Relaxed structures: Hf3Nb2C3N2

In Hf3Nb2C3N2, every Nb atom was replaced by V, Mo or Ta. Each began in the structure of Hf3Nb2C3N2, and the atoms and the lattice relaxed within its symmetry.

Hf3Nb2C3N2 (I4/mmm), relaxed in PBEsol (our DFT code):
{"group": "I4/mmm", "cell": {"a": 3.18, "c": 22.626}, "sites": [["C", "2b", 0, 0, 0.5], ["C", "4e", 0, 0, 0.2991], ["Hf", "2a", 0, 0, 0], ["Hf", "4e", 0, 0, 0.3982], ["N", "4e", 0, 0, 0.1006], ["Nb", "4e", 0, 0, 0.2027]]}

Hf3Nb2C3N2 (I4/mmm), relaxed in N12 (VASP):
{"group": "I4/mmm", "cell": {"a": 3.156, "c": 22.47}, "sites": [["C", "2b", 0, 0, 0.5], ["C", "4e", 0, 0, 0.2994], ["Hf", "2a", 0, 0, 0], ["Hf", "4e", 0, 0, 0.3985], ["N", "4e", 0, 0, 0.1004], ["Nb", "4e", 0, 0, 0.2027]]}

Hf3Nb2C3N2 (I4/mmm), relaxed in HSE06 (our DFT code):
{"group": "I4/mmm", "cell": {"a": 3.19, "c": 22.748}, "sites": [["C", "2b", 0, 0, 0.5], ["C", "4e", 0, 0, 0.2992], ["Hf", "2a", 0, 0, 0], ["Hf", "4e", 0, 0, 0.3975], ["N", "4e", 0, 0, 0.1006], ["Nb", "4e", 0, 0, 0.2037]]}

Hf3V2C3N2 (I4/mmm), relaxed in N12 (VASP):
{"group": "I4/mmm", "cell": {"a": 3.09, "c": 21.922}, "sites": [["C", "2b", 0, 0, 0.5], ["C", "4e", 0, 0, 0.2943], ["Hf", "2a", 0, 0, 0], ["Hf", "4e", 0, 0, 0.3938], ["N", "4e", 0, 0, 0.1035], ["V", "4e", 0, 0, 0.2055]]}

Hf3V2C3N2 (I4/mmm), relaxed in HSE06 (our DFT code):
{"group": "I4/mmm", "cell": {"a": 3.123, "c": 22.235}, "sites": [["C", "2b", 0, 0, 0.5], ["C", "4e", 0, 0, 0.2942], ["Hf", "2a", 0, 0, 0], ["Hf", "4e", 0, 0, 0.3923], ["N", "4e", 0, 0, 0.1033], ["V", "4e", 0, 0, 0.2074]]}

Hf3Mo2C3N2 (I4/mmm), unstable to distortion according to a learned potential, relaxed in N12 (VASP):
{"group": "I4/mmm", "cell": {"a": 3.121, "c": 22.368}, "sites": [["C", "2b", 0, 0, 0.5], ["C", "4e", 0, 0, 0.2982], ["Hf", "2a", 0, 0, 0], ["Hf", "4e", 0, 0, 0.3978], ["Mo", "4e", 0, 0, 0.2053], ["N", "4e", 0, 0, 0.1021]]}

Hf3Mo2C3N2 (I4/mmm), unstable to distortion according to a learned potential, relaxed in r2SCAN (our DFT code):
{"group": "I4/mmm", "cell": {"a": 3.161, "c": 22.741}, "sites": [["C", "2b", 0, 0, 0.5], ["C", "4e", 0, 0, 0.2985], ["Hf", "2a", 0, 0, 0], ["Hf", "4e", 0, 0, 0.3977], ["Mo", "4e", 0, 0, 0.2068], ["N", "4e", 0, 0, 0.1017]]}

Hf3Mo2C3N2 (I4/mmm), unstable to distortion according to a learned potential, relaxed in HSE06 (our DFT code):
{"group": "I4/mmm", "cell": {"a": 3.149, "c": 22.683}, "sites": [["C", "2b", 0, 0, 0.5], ["C", "4e", 0, 0, 0.2982], ["Hf", "2a", 0, 0, 0], ["Hf", "4e", 0, 0, 0.3974], ["Mo", "4e", 0, 0, 0.2069], ["N", "4e", 0, 0, 0.1023]]}

Hf3Ta2C3N2 (I4/mmm), relaxed in N12 (VASP):
{"group": "I4/mmm", "cell": {"a": 3.152, "c": 22.422}, "sites": [["C", "2b", 0, 0, 0.5], ["C", "4e", 0, 0, 0.2993], ["Hf", "2a", 0, 0, 0], ["Hf", "4e", 0, 0, 0.3988], ["N", "4e", 0, 0, 0.1012], ["Ta", "4e", 0, 0, 0.2023]]}

Hf3Ta2C3N2 (I4/mmm), relaxed in r2SCAN (our DFT code):
{"group": "I4/mmm", "cell": {"a": 3.192, "c": 22.736}, "sites": [["C", "2b", 0, 0, 0.5], ["C", "4e", 0, 0, 0.2993], ["Hf", "2a", 0, 0, 0], ["Hf", "4e", 0, 0, 0.3984], ["N", "4e", 0, 0, 0.1013], ["Ta", "4e", 0, 0, 0.203]]}

Hf3Ta2C3N2 (I4/mmm), relaxed in HSE06 (our DFT code):
{"group": "I4/mmm", "cell": {"a": 3.187, "c": 22.7}, "sites": [["C", "2b", 0, 0, 0.5], ["C", "4e", 0, 0, 0.2991], ["Hf", "2a", 0, 0, 0], ["Hf", "4e", 0, 0, 0.3982], ["N", "4e", 0, 0, 0.1015], ["Ta", "4e", 0, 0, 0.2029]]}

Hf3V2C3N2 (I4/mmm), held on the lattice of Hf3Nb2C3N2, relaxed in PBEsol (our DFT code):
{"group": "I4/mmm", "cell": {"a": 3.18, "c": 22.626}, "sites": [["C", "2b", 0, 0, 0.5], ["C", "4e", 0, 0, 0.2943], ["Hf", "2a", 0, 0, 0], ["Hf", "4e", 0, 0, 0.3929], ["N", "4e", 0, 0, 0.1033], ["V", "4e", 0, 0, 0.2073]]}

Hf3V2C3N2 (I4/mmm), held on the lattice of Hf3Nb2C3N2, relaxed in N12 (VASP):
{"group": "I4/mmm", "cell": {"a": 3.156, "c": 22.47}, "sites": [["C", "2b", 0, 0, 0.5], ["C", "4e", 0, 0, 0.2943], ["Hf", "2a", 0, 0, 0], ["Hf", "4e", 0, 0, 0.3931], ["N", "4e", 0, 0, 0.1032], ["V", "4e", 0, 0, 0.207]]}

Hf3V2C3N2 (I4/mmm), held on the lattice of Hf3Nb2C3N2, relaxed in r2SCAN (our DFT code):
{"group": "I4/mmm", "cell": {"a": 3.2, "c": 22.805}, "sites": [["C", "2b", 0, 0, 0.5], ["C", "4e", 0, 0, 0.2945], ["Hf", "2a", 0, 0, 0], ["Hf", "4e", 0, 0, 0.3918], ["N", "4e", 0, 0, 0.1023], ["V", "4e", 0, 0, 0.2083]]}

Hf3V2C3N2 (I4/mmm), held on the lattice of Hf3Nb2C3N2, relaxed in HSE06 (our DFT code):
{"group": "I4/mmm", "cell": {"a": 3.19, "c": 22.751}, "sites": [["C", "2b", 0, 0, 0.5], ["C", "4e", 0, 0, 0.294], ["Hf", "2a", 0, 0, 0], ["Hf", "4e", 0, 0, 0.3908], ["N", "4e", 0, 0, 0.102], ["V", "4e", 0, 0, 0.2088]]}
